Relaxed structures: VSe2

Biaxial strain was applied to VSe2 in the (0001) plane. Positive strain is tensile. The atoms and the rest of the lattice relaxed, so that the only stress is the imposed one.

VSe2 (P-3m1), -1.6% biaxial strain in the (0001) plane, spin-polarized, relaxed in r2SCAN+D3(BJ) (our DFT code):
{"group": "P-3m1", "cell": {"a": 3.347, "c": 6.166}, "sites": [["Se", "2d", "1/3", "2/3", 0.2518], ["V", "1a", 0, 0, 0]]}

VSe2 (P-3m1), -1.6% biaxial strain in the (0001) plane, spin-polarized, relaxed in rVV10 (our DFT code):
{"group": "P-3m1", "cell": {"a": 3.361, "c": 6.267}, "sites": [["Se", "2d", "1/3", "2/3", 0.2536], ["V", "1a", 0, 0, 0]]}

VSe2 (P-3m1), -1.6% biaxial strain in the (0001) plane, spin-polarized, relaxed in LDA (CP2K) (doubtful):
{"group": "P-3m1", "cell": {"a": 3.216, "c": 6.112}, "sites": [["Se", "2d", "1/3", "2/3", 0.2577], ["V", "1a", 0, 0, 0]]}

VSe2 (P-3m1), -0.8% biaxial strain in the (0001) plane, spin-polarized, relaxed in r2SCAN+D3(BJ) (our DFT code):
{"group": "P-3m1", "cell": {"a": 3.374, "c": 6.124}, "sites": [["Se", "2d", "1/3", "2/3", 0.2517], ["V", "1a", 0, 0, 0]]}

VSe2 (P-3m1), -0.8% biaxial strain in the (0001) plane, spin-polarized, relaxed in rVV10 (our DFT code):
{"group": "P-3m1", "cell": {"a": 3.388, "c": 6.223}, "sites": [["Se", "2d", "1/3", "2/3", 0.2537], ["V", "1a", 0, 0, 0]]}

VSe2 (P-3m1), -0.8% biaxial strain in the (0001) plane, spin-polarized, relaxed in LDA (CP2K) (doubtful):
{"group": "P-3m1", "cell": {"a": 3.242, "c": 6.058}, "sites": [["Se", "2d", "1/3", "2/3", 0.2583], ["V", "1a", 0, 0, 0]]}

VSe2 (P-3m1), +0.8% biaxial strain in the (0001) plane, spin-polarized, relaxed in r2SCAN+D3(BJ) (our DFT code):
{"group": "P-3m1", "cell": {"a": 3.428, "c": 6.024}, "sites": [["Se", "2d", "1/3", "2/3", 0.252], ["V", "1a", 0, 0, 0]]}

VSe2 (P-3m1), +0.8% biaxial strain in the (0001) plane, spin-polarized, relaxed in rVV10 (our DFT code):
{"group": "P-3m1", "cell": {"a": 3.443, "c": 6.134}, "sites": [["Se", "2d", "1/3", "2/3", 0.2539], ["V", "1a", 0, 0, 0]]}

VSe2 (P-3m1), +0.8% biaxial strain in the (0001) plane, spin-polarized, relaxed in HSE06+D3(BJ) (our DFT code):
{"group": "P-3m1", "cell": {"a": 3.392, "c": 5.769}, "sites": [["Se", "2d", "1/3", "2/3", 0.2604], ["V", "1a", 0, 0, 0]]}

VSe2 (P-3m1), +0.8% biaxial strain in the (0001) plane, spin-polarized, relaxed in LDA (CP2K):
{"group": "P-3m1", "cell": {"a": 3.294, "c": 5.959}, "sites": [["Se", "2d", "1/3", "2/3", 0.2594], ["V", "1a", 0, 0, 0]]}

VSe2 (P-3m1), +1.6% biaxial strain in the (0001) plane, spin-polarized, relaxed in r2SCAN+D3(BJ) (our DFT code):
{"group": "P-3m1", "cell": {"a": 3.456, "c": 5.958}, "sites": [["Se", "2d", "1/3", "2/3", 0.2527], ["V", "1a", 0, 0, 0]]}

VSe2 (P-3m1), +1.6% biaxial strain in the (0001) plane, spin-polarized, relaxed in rVV10 (our DFT code):
{"group": "P-3m1", "cell": {"a": 3.47, "c": 6.085}, "sites": [["Se", "2d", "1/3", "2/3", 0.254], ["V", "1a", 0, 0, 0]]}

VSe2 (P-3m1), +1.6% biaxial strain in the (0001) plane, spin-polarized, relaxed in HSE06+D3(BJ) (our DFT code):
{"group": "P-3m1", "cell": {"a": 3.419, "c": 5.719}, "sites": [["Se", "2d", "1/3", "2/3", 0.2607], ["V", "1a", 0, 0, 0]]}

VSe2 (P-3m1), +1.6% biaxial strain in the (0001) plane, spin-polarized, relaxed in LDA (CP2K):
{"group": "P-3m1", "cell": {"a": 3.32, "c": 5.896}, "sites": [["Se", "2d", "1/3", "2/3", 0.2604], ["V", "1a", 0, 0, 0]]}

VSe2 (P-3m1), +1.6% biaxial strain in the (0001) plane, other dimensions held, spin-polarized, relaxed in r2SCAN+D3(BJ) (our DFT code):
{"group": "P-3m1", "cell": {"a": 3.456, "c": 6.08}, "sites": [["Se", "2d", "1/3", "2/3", 0.2486], ["V", "1a", 0, 0, 0]]}

VSe2 (P-3m1), +1.6% biaxial strain in the (0001) plane, other dimensions held, spin-polarized, relaxed in rVV10 (our DFT code):
{"group": "P-3m1", "cell": {"a": 3.47, "c": 6.178}, "sites": [["Se", "2d", "1/3", "2/3", 0.2508], ["V", "1a", 0, 0, 0]]}

VSe2 (P-3m1), +1.6% biaxial strain in the (0001) plane, other dimensions held, spin-polarized, relaxed in HSE06+D3(BJ) (our DFT code):
{"group": "P-3m1", "cell": {"a": 3.419, "c": 5.809}, "sites": [["Se", "2d", "1/3", "2/3", 0.2575], ["V", "1a", 0, 0, 0]]}

VSe2 (P-3m1), +1.6% biaxial strain in the (0001) plane, other dimensions held, spin-polarized, relaxed in LDA (CP2K):
{"group": "P-3m1", "cell": {"a": 3.32, "c": 6.009}, "sites": [["Se", "2d", "1/3", "2/3", 0.2561], ["V", "1a", 0, 0, 0]]}
